Relaxed structures: SnGe9

In SnGe9, one Sn atom in 5 was replaced by Al, Si or Bi. All runs used one cell of 50 atoms, in which the atoms and the lattice relaxed.

SnGe9 (I-4m2), relaxed in LDA (CP2K):
{"group": "I-4m2", "cell": {"a": 4.013, "c": 28.434}, "sites": [["Ge", "2a", 0, 0, 0], ["Ge", "4e", 0, 0, 0.1944], ["Ge", "4e", 0, 0, 0.4027], ["Ge", "4f", 0, 0.5, 0.146], ["Ge", "4f", 0, 0.5, 0.5487], ["Sn", "2d", 0, 0.5, 0.75]]}

Al substituting for Sn in SnGe9 (I-4m2), 1 in 5, relaxed in r2SCAN (our DFT code):
{"group": "I-4", "cell": {"a": 9.073, "c": 28.898}, "sites": [["Al", "2c", 0, 0.5, 0.25], ["Ge", "2a", 0, 0, 0], ["Ge", "4e", 0, 0, 0.1941], ["Ge", "4e", 0, 0, 0.4024], ["Ge", "4f", 0, 0.5, 0.0489], ["Ge", "4f", 0, 0.5, 0.6461], ["Ge", "8g", 0.0942, 0.3117, 0.3038], ["Ge", "8g", 0.0976, 0.7987, 0.3534], ["Ge", "8g", 0.0997, 0.8002, 0.5488], ["Ge", "8g", 0.0998, 0.8, 0.9512], ["Ge", "8g", 0.1, 0.3001, 0.5], ["Ge", "8g", 0.1001, 0.2996, 0.0975], ["Ge", "8g", 0.1001, 0.2993, 0.6942], ["Ge", "8g", 0.1006, 0.2996, 0.9026], ["Ge", "8g", 0.101, 0.7976, 0.1467], ["Sn", "8g", 0.1037, 0.8018, 0.7492]]}

Al substituting for Sn in SnGe9 (I-4m2), 1 in 5, relaxed in PBEsol (our DFT code):
{"group": "I-4", "cell": {"a": 9.07, "c": 28.886}, "sites": [["Al", "2c", 0, 0.5, 0.25], ["Ge", "2a", 0, 0, 0], ["Ge", "4e", 0, 0, 0.1941], ["Ge", "4e", 0, 0, 0.4024], ["Ge", "4f", 0, 0.5, 0.049], ["Ge", "4f", 0, 0.5, 0.6462], ["Ge", "8g", 0.094, 0.312, 0.3038], ["Ge", "8g", 0.0976, 0.7987, 0.3534], ["Ge", "8g", 0.0997, 0.8002, 0.5488], ["Ge", "8g", 0.0998, 0.8, 0.9512], ["Ge", "8g", 0.0999, 0.3002, 0.4999], ["Ge", "8g", 0.1001, 0.2995, 0.0976], ["Ge", "8g", 0.1004, 0.2994, 0.6943], ["Ge", "8g", 0.1006, 0.2997, 0.9025], ["Ge", "8g", 0.1011, 0.7977, 0.1467], ["Sn", "8g", 0.1038, 0.802, 0.7491]]}

Al substituting for Sn in SnGe9 (I-4m2), 1 in 5, relaxed in LDA (CP2K):
{"group": "I-4", "cell": {"a": 8.939, "c": 28.44}, "sites": [["Al", "2c", 0, 0.5, 0.25], ["Ge", "2a", 0, 0, 0], ["Ge", "4e", 0, 0, 0.1944], ["Ge", "4e", 0, 0, 0.4023], ["Ge", "4f", 0, 0.5, 0.049], ["Ge", "4f", 0, 0.5, 0.6463], ["Ge", "8g", 0.0943, 0.3114, 0.3037], ["Ge", "8g", 0.0976, 0.7989, 0.3533], ["Ge", "8g", 0.0997, 0.8001, 0.5488], ["Ge", "8g", 0.0999, 0.8, 0.9512], ["Ge", "8g", 0.0999, 0.3002, 0.4999], ["Ge", "8g", 0.1001, 0.2995, 0.0977], ["Ge", "8g", 0.1003, 0.2993, 0.6945], ["Ge", "8g", 0.1005, 0.2997, 0.9024], ["Ge", "8g", 0.1012, 0.7979, 0.1468], ["Sn", "8g", 0.1036, 0.8018, 0.7492]]}

Si substituting for Sn in SnGe9 (I-4m2), 1 in 5, relaxed in r2SCAN (our DFT code):
{"group": "I-4", "cell": {"a": 9.078, "c": 28.747}, "sites": [["Ge", "2a", 0, 0, 0], ["Ge", "4e", 0, 0, 0.1942], ["Ge", "4e", 0, 0, 0.4012], ["Ge", "4f", 0, 0.5, 0.0486], ["Ge", "4f", 0, 0.5, 0.6458], ["Ge", "8g", 0.0936, 0.313, 0.3018], ["Ge", "8g", 0.0973, 0.2992, 0.6942], ["Ge", "8g", 0.0985, 0.7963, 0.1472], ["Ge", "8g", 0.099, 0.7968, 0.3527], ["Ge", "8g", 0.099, 0.8004, 0.951], ["Ge", "8g", 0.0992, 0.8006, 0.5491], ["Ge", "8g", 0.1001, 0.2999, 0.5001], ["Ge", "8g", 0.1002, 0.3001, 0.0975], ["Ge", "8g", 0.1022, 0.2991, 0.902], ["Si", "2c", 0, 0.5, 0.25], ["Sn", "8g", 0.1039, 0.8004, 0.7502]]}

Si substituting for Sn in SnGe9 (I-4m2), 1 in 5, relaxed in PBEsol (our DFT code):
{"group": "I-4", "cell": {"a": 9.077, "c": 28.735}, "sites": [["Ge", "2a", 0, 0, 0], ["Ge", "4e", 0, 0, 0.1941], ["Ge", "4e", 0, 0, 0.4011], ["Ge", "4f", 0, 0.5, 0.0486], ["Ge", "4f", 0, 0.5, 0.6458], ["Ge", "8g", 0.0935, 0.3132, 0.3017], ["Ge", "8g", 0.0973, 0.2991, 0.6941], ["Ge", "8g", 0.0986, 0.7961, 0.1473], ["Ge", "8g", 0.0988, 0.7967, 0.3526], ["Ge", "8g", 0.0989, 0.8004, 0.9509], ["Ge", "8g", 0.0991, 0.8007, 0.5491], ["Ge", "8g", 0.1002, 0.2999, 0.5001], ["Ge", "8g", 0.1002, 0.3001, 0.0975], ["Ge", "8g", 0.1024, 0.299, 0.902], ["Si", "2c", 0, 0.5, 0.25], ["Sn", "8g", 0.104, 0.8004, 0.7502]]}

Si substituting for Sn in SnGe9 (I-4m2), 1 in 5, relaxed in LDA (CP2K):
{"group": "I-4", "cell": {"a": 8.942, "c": 28.304}, "sites": [["Ge", "2a", 0, 0, 0], ["Ge", "4e", 0, 0, 0.1944], ["Ge", "4e", 0, 0, 0.4011], ["Ge", "4f", 0, 0.5, 0.0487], ["Ge", "4f", 0, 0.5, 0.646], ["Ge", "8g", 0.0939, 0.3124, 0.3017], ["Ge", "8g", 0.0975, 0.2992, 0.6944], ["Ge", "8g", 0.0987, 0.7965, 0.1473], ["Ge", "8g", 0.099, 0.797, 0.3526], ["Ge", "8g", 0.099, 0.8004, 0.9509], ["Ge", "8g", 0.0992, 0.8005, 0.5491], ["Ge", "8g", 0.1001, 0.2999, 0.5001], ["Ge", "8g", 0.1002, 0.3001, 0.0976], ["Ge", "8g", 0.1021, 0.2992, 0.9019], ["Si", "2c", 0, 0.5, 0.25], ["Sn", "8g", 0.1038, 0.8004, 0.7502]]}

Bi substituting for Sn in SnGe9 (I-4m2), 1 in 5, relaxed in r2SCAN (our DFT code):
{"group": "I-4", "cell": {"a": 9.143, "c": 29.034}, "sites": [["Bi", "2c", 0, 0.5, 0.25], ["Ge", "2a", 0, 0, 0], ["Ge", "4e", 0, 0, 0.194], ["Ge", "4e", 0, 0, 0.4035], ["Ge", "4f", 0, 0.5, 0.0483], ["Ge", "4f", 0, 0.5, 0.6455], ["Ge", "8g", 0.0987, 0.2998, 0.6939], ["Ge", "8g", 0.0991, 0.802, 0.1449], ["Ge", "8g", 0.0995, 0.3005, 0.9033], ["Ge", "8g", 0.0999, 0.7999, 0.9517], ["Ge", "8g", 0.1001, 0.3, 0.5], ["Ge", "8g", 0.1001, 0.7997, 0.5483], ["Ge", "8g", 0.1001, 0.3, 0.0966], ["Ge", "8g", 0.102, 0.8012, 0.3551], ["Ge", "8g", 0.1039, 0.292, 0.3082], ["Sn", "8g", 0.0993, 0.799, 0.7506]]}

Bi substituting for Sn in SnGe9 (I-4m2), 1 in 5, relaxed in PBEsol (our DFT code):
{"group": "I-4", "cell": {"a": 9.138, "c": 29.002}, "sites": [["Bi", "2c", 0, 0.5, 0.25], ["Ge", "2a", 0, 0, 0], ["Ge", "4e", 0, 0, 0.1939], ["Ge", "4e", 0, 0, 0.4035], ["Ge", "4f", 0, 0.5, 0.0483], ["Ge", "4f", 0, 0.5, 0.6455], ["Ge", "8g", 0.0983, 0.2997, 0.6938], ["Ge", "8g", 0.099, 0.802, 0.1449], ["Ge", "8g", 0.0995, 0.3005, 0.9033], ["Ge", "8g", 0.0999, 0.7999, 0.9517], ["Ge", "8g", 0.1001, 0.7997, 0.5483], ["Ge", "8g", 0.1001, 0.3001, 0.0966], ["Ge", "8g", 0.1002, 0.3, 0.5], ["Ge", "8g", 0.1021, 0.8012, 0.355], ["Ge", "8g", 0.104, 0.2919, 0.3082], ["Sn", "8g", 0.0993, 0.7988, 0.7508]]}

Bi substituting for Sn in SnGe9 (I-4m2), 1 in 5, relaxed in LDA (CP2K):
{"group": "I-4", "cell": {"a": 9.004, "c": 28.529}, "sites": [["Bi", "2c", 0, 0.5, 0.25], ["Ge", "2a", 0, 0, 0], ["Ge", "4e", 0, 0, 0.1942], ["Ge", "4e", 0, 0, 0.4034], ["Ge", "4f", 0, 0.5, 0.0483], ["Ge", "4f", 0, 0.5, 0.6457], ["Ge", "8g", 0.0986, 0.2998, 0.6941], ["Ge", "8g", 0.099, 0.8021, 0.145], ["Ge", "8g", 0.0994, 0.3005, 0.9032], ["Ge", "8g", 0.0999, 0.7999, 0.9517], ["Ge", "8g", 0.1001, 0.3, 0.5], ["Ge", "8g", 0.1001, 0.3001, 0.0967], ["Ge", "8g", 0.1002, 0.7997, 0.5484], ["Ge", "8g", 0.1022, 0.8013, 0.3549], ["Ge", "8g", 0.1043, 0.2913, 0.3081], ["Sn", "8g", 0.0991, 0.799, 0.7507]]}
